Relaxed structures: TiCoSi

The amount of As in TiCoSi was varied, by putting it in place of one Si atom (next to 3 Co and 6 Ti) in cells of 27 and 18 atoms. In each cell the atoms and the lattice relaxed.

As substituting for Si (next to 3 Co and 6 Ti) in TiCoSi (P-62m), 11.1% As, relaxed in PBE (VASP):
{"group": "R3", "cell": {"a": 10.468, "c": 11.11}, "sites": [["As", "3a", 0, 0, 0.6658], ["Co", "9b", 0.16, 0.4107, 0.3335], ["Co", "9b", 0.1619, 0.4148, 0.6657], ["Co", "9b", 0.1629, 0.4143, 0.001], ["Si", "3a", 0, 0, 0.0006], ["Si", "3a", 0, 0, 0.3335], ["Si", "9b", 0.0002, 0.6656, 0.3333], ["Si", "9b", 0.0023, 0.3354, 0.8334], ["Ti", "9b", 0.0437, 0.8547, 0.1673], ["Ti", "9b", 0.0469, 0.856, 0.8353], ["Ti", "9b", 0.0481, 0.8553, 0.4973]]}
